Relaxed structures: La4Ag3Zn

Hydrostatic pressure was applied to La4Ag3Zn. The atoms and the lattice relaxed at each pressure.

La4Ag3Zn (P4/mmm), relaxed in PBEsol (our DFT code):
{"group": "P4/mmm", "cell": {"a": 3.76, "c": 14.752}, "sites": [["Ag", "1c", 0.5, 0.5, 0], ["Ag", "2h", 0.5, 0.5, 0.2529], ["La", "2g", 0, 0, 0.126], ["La", "2g", 0, 0, 0.3805], ["Zn", "1d", 0.5, 0.5, 0.5]]}

La4Ag3Zn (P4/mmm), relaxed in vdW-DF3-opt2 (Quantum ESPRESSO):
{"group": "P4/mmm", "cell": {"a": 3.782, "c": 14.911}, "sites": [["Ag", "1c", 0.5, 0.5, 0], ["Ag", "2h", 0.5, 0.5, 0.2526], ["La", "2g", 0, 0, 0.1262], ["La", "2g", 0, 0, 0.3805], ["Zn", "1d", 0.5, 0.5, 0.5]]}

La4Ag3Zn (P4/mmm), relaxed in rev-vdW-DF2 (VASP):
{"group": "P4/mmm", "cell": {"a": 3.791, "c": 14.933}, "sites": [["Ag", "1c", 0.5, 0.5, 0], ["Ag", "2h", 0.5, 0.5, 0.2521], ["La", "2g", 0, 0, 0.1261], ["La", "2g", 0, 0, 0.3799], ["Zn", "1d", 0.5, 0.5, 0.5]]}

La4Ag3Zn (P4/mmm), relaxed in HSE06 (our DFT code):
{"group": "P4/mmm", "cell": {"a": 3.844, "c": 15.185}, "sites": [["Ag", "1c", 0.5, 0.5, 0], ["Ag", "2h", 0.5, 0.5, 0.2525], ["La", "2g", 0, 0, 0.1263], ["La", "2g", 0, 0, 0.3805], ["Zn", "1d", 0.5, 0.5, 0.5]]}

La4Ag3Zn (P4/mmm), at 2 GPa, relaxed in r2SCAN (our DFT code):
{"group": "P4/mmm", "cell": {"a": 3.768, "c": 14.92}, "sites": [["Ag", "1c", 0.5, 0.5, 0], ["Ag", "2h", 0.5, 0.5, 0.2527], ["La", "2g", 0, 0, 0.1267], ["La", "2g", 0, 0, 0.3812], ["Zn", "1d", 0.5, 0.5, 0.5]]}

La4Ag3Zn (P4/mmm), at 2 GPa, relaxed in PBEsol (our DFT code):
{"group": "P4/mmm", "cell": {"a": 3.725, "c": 14.545}, "sites": [["Ag", "1c", 0.5, 0.5, 0], ["Ag", "2h", 0.5, 0.5, 0.2535], ["La", "2g", 0, 0, 0.1259], ["La", "2g", 0, 0, 0.3811], ["Zn", "1d", 0.5, 0.5, 0.5]]}

La4Ag3Zn (P4/mmm), at 2 GPa, relaxed in vdW-DF3-opt2 (Quantum ESPRESSO):
{"group": "P4/mmm", "cell": {"a": 3.743, "c": 14.719}, "sites": [["Ag", "1c", 0.5, 0.5, 0], ["Ag", "2h", 0.5, 0.5, 0.2531], ["La", "2g", 0, 0, 0.1262], ["La", "2g", 0, 0, 0.381], ["Zn", "1d", 0.5, 0.5, 0.5]]}

La4Ag3Zn (P4/mmm), at 2 GPa, relaxed in rev-vdW-DF2 (VASP):
{"group": "P4/mmm", "cell": {"a": 3.752, "c": 14.734}, "sites": [["Ag", "1c", 0.5, 0.5, 0], ["Ag", "2h", 0.5, 0.5, 0.2526], ["La", "2g", 0, 0, 0.1261], ["La", "2g", 0, 0, 0.3803], ["Zn", "1d", 0.5, 0.5, 0.5]]}

La4Ag3Zn (P4/mmm), at 2 GPa, relaxed in HSE06 (our DFT code):
{"group": "P4/mmm", "cell": {"a": 3.795, "c": 14.997}, "sites": [["Ag", "1c", 0.5, 0.5, 0], ["Ag", "2h", 0.5, 0.5, 0.2531], ["La", "2g", 0, 0, 0.1266], ["La", "2g", 0, 0, 0.3811], ["Zn", "1d", 0.5, 0.5, 0.5]]}

La4Ag3Zn (P4/mmm), at 4 GPa, relaxed in r2SCAN (our DFT code):
{"group": "P4/mmm", "cell": {"a": 3.732, "c": 14.754}, "sites": [["Ag", "1c", 0.5, 0.5, 0], ["Ag", "2h", 0.5, 0.5, 0.2532], ["La", "2g", 0, 0, 0.1268], ["La", "2g", 0, 0, 0.3817], ["Zn", "1d", 0.5, 0.5, 0.5]]}

La4Ag3Zn (P4/mmm), at 4 GPa, relaxed in PBEsol (our DFT code):
{"group": "P4/mmm", "cell": {"a": 3.696, "c": 14.346}, "sites": [["Ag", "1c", 0.5, 0.5, 0], ["Ag", "2h", 0.5, 0.5, 0.2539], ["La", "2g", 0, 0, 0.1258], ["La", "2g", 0, 0, 0.3816], ["Zn", "1d", 0.5, 0.5, 0.5]]}

La4Ag3Zn (P4/mmm), at 4 GPa, relaxed in vdW-DF3-opt2 (Quantum ESPRESSO):
{"group": "P4/mmm", "cell": {"a": 3.71, "c": 14.549}, "sites": [["Ag", "1c", 0.5, 0.5, 0], ["Ag", "2h", 0.5, 0.5, 0.2535], ["La", "2g", 0, 0, 0.1262], ["La", "2g", 0, 0, 0.3815], ["Zn", "1d", 0.5, 0.5, 0.5]]}

La4Ag3Zn (P4/mmm), at 4 GPa, relaxed in rev-vdW-DF2 (VASP):
{"group": "P4/mmm", "cell": {"a": 3.719, "c": 14.55}, "sites": [["Ag", "1c", 0.5, 0.5, 0], ["Ag", "2h", 0.5, 0.5, 0.2531], ["La", "2g", 0, 0, 0.1261], ["La", "2g", 0, 0, 0.3809], ["Zn", "1d", 0.5, 0.5, 0.5]]}

La4Ag3Zn (P4/mmm), at 4 GPa, relaxed in HSE06 (our DFT code):
{"group": "P4/mmm", "cell": {"a": 3.754, "c": 14.826}, "sites": [["Ag", "1c", 0.5, 0.5, 0], ["Ag", "2h", 0.5, 0.5, 0.2538], ["La", "2g", 0, 0, 0.1267], ["La", "2g", 0, 0, 0.3818], ["Zn", "1d", 0.5, 0.5, 0.5]]}

La4Ag3Zn (P4/mmm), at 8 GPa, relaxed in r2SCAN (our DFT code):
{"group": "P4/mmm", "cell": {"a": 3.673, "c": 14.451}, "sites": [["Ag", "1c", 0.5, 0.5, 0], ["Ag", "2h", 0.5, 0.5, 0.2543], ["La", "2g", 0, 0, 0.1268], ["La", "2g", 0, 0, 0.3827], ["Zn", "1d", 0.5, 0.5, 0.5]]}

La4Ag3Zn (P4/mmm), at 8 GPa, relaxed in PBEsol (our DFT code):
{"group": "P4/mmm", "cell": {"a": 3.675, "c": 13.777}, "sites": [["Ag", "1c", 0.5, 0.5, 0], ["Ag", "2h", 0.5, 0.5, 0.2542], ["La", "2g", 0, 0, 0.1244], ["La", "2g", 0, 0, 0.3818], ["Zn", "1d", 0.5, 0.5, 0.5]]}

La4Ag3Zn (P4/mmm), at 8 GPa, relaxed in vdW-DF3-opt2 (Quantum ESPRESSO):
{"group": "P4/mmm", "cell": {"a": 3.66, "c": 14.212}, "sites": [["Ag", "1c", 0.5, 0.5, 0], ["Ag", "2h", 0.5, 0.5, 0.2544], ["La", "2g", 0, 0, 0.126], ["La", "2g", 0, 0, 0.3823], ["Zn", "1d", 0.5, 0.5, 0.5]]}

La4Ag3Zn (P4/mmm), at 8 GPa, relaxed in rev-vdW-DF2 (VASP):
{"group": "P4/mmm", "cell": {"a": 3.667, "c": 14.216}, "sites": [["Ag", "1c", 0.5, 0.5, 0], ["Ag", "2h", 0.5, 0.5, 0.254], ["La", "2g", 0, 0, 0.1259], ["La", "2g", 0, 0, 0.3818], ["Zn", "1d", 0.5, 0.5, 0.5]]}

La4Ag3Zn (P4/mmm), at 8 GPa, relaxed in HSE06 (our DFT code):
{"group": "P4/mmm", "cell": {"a": 3.69, "c": 14.503}, "sites": [["Ag", "1c", 0.5, 0.5, 0], ["Ag", "2h", 0.5, 0.5, 0.2549], ["La", "2g", 0, 0, 0.1266], ["La", "2g", 0, 0, 0.3834], ["Zn", "1d", 0.5, 0.5, 0.5]]}
